LiTlO (P63mc)

This crystal was built from NaTlO (Pmmn) by replacing Na by Li, then relaxing it anew from a structure of space group P63mc.

How was it computed?
HSE06+D3: hybrid DFT (VASP), gave the structure
r2SCAN+D3(BJ): meta-GGA DFT (our DFT code), relaxed for itself
RPA@r2SCAN: random-phase approximation (VASP), at the HSE06+D3 geometry

Computing times, on virtual CPUs of a shared Intel Xeon server
Method | k-points | One run
HSE06+D3 (VASP) | 5×5×2 | not given
r2SCAN+D3(BJ) (our DFT code) | 10×10×3 | 71 s on 1 CPU
r2SCAN (our DFT code) | 10×10×3 | 32 s on 1 CPU
MVS (VASP) | 10×10×3 | not given
RPA@r2SCAN (VASP) | n/a | not given
One run is the wall time to compute the 6-atom cell from scratch, at fixed geometry with those k-points, plus any analysis of its bands, orbitals and charges, which differs between methods. Semilocal runs correct the energies, forces and stresses of HSE06+D3 (VASP) for a coarse k-mesh, and a single run's time leaves them out. The RPA's time for a cell covers about twenty starts of its program, on the primitive cell and several k-meshes, which count as one run.

Spin-orbit coupling is left out of the properties listed below, though the crystal holds Tl. The RPA's numerical error is about 5 meV per atom in a crystal with a clear gap and 15 in one without, or at times three times that, so it doesn't resolve smaller differences. HSE06+D3 (VASP): In tests on layered crystals, this functional mostly had a layer's own lattice within 1%, but put the layers 2 to 3% too far apart. The HSE06+D3 k-mesh is coarse, which can put its gap about 0.05 eV off.

Where are the atoms?
The crystal is hexagonal (P63mc). Its primitive cell in fractional coordinates:
a, b, c = 3.271, 3.271, 10.489 Å; α, β, γ = 90°, 90°, 120°
O 0 0 0.4235
O 0 0 0.9235
Li 0.3333 0.6667 0.9863
Li 0.6667 0.3333 0.4863
Tl 0.3333 0.6667 0.272
Tl 0.6667 0.3333 0.772

What does the calculation predict?
Property | Method and value
Band gap (eV) | HSE06+D3 gives 1.92, r2SCAN+D3(BJ) gives 1.71
Formation energy (eV/atom) | r2SCAN+D3(BJ) gives −1.239, RPA@r2SCAN gives −1.222
Volume per atom (Å³) | HSE06+D3 gives 16.20, r2SCAN+D3(BJ) gives 16.14
Harmonic-mean electron mass (m_e) | r2SCAN+D3(BJ) gives 0.283
Harmonic-mean hole mass (m_e) | r2SCAN+D3(BJ) gives 1.01

In HSE06+D3 the gap is indirect. MVS in the program VASP disagrees on the band gap, giving 1.22 eV.

What is known of its stability?
At 0 K, rVV10 in our DFT code finds a vibration that is very soft or unstable. In HSE06+D3 another structure, of space group Pmmn, lies 110 meV/atom lower. In RPA@r2SCAN (VASP), at the HSE06+D3 geometry, another structure, of space group Pmmn, lies 90 meV/atom lower.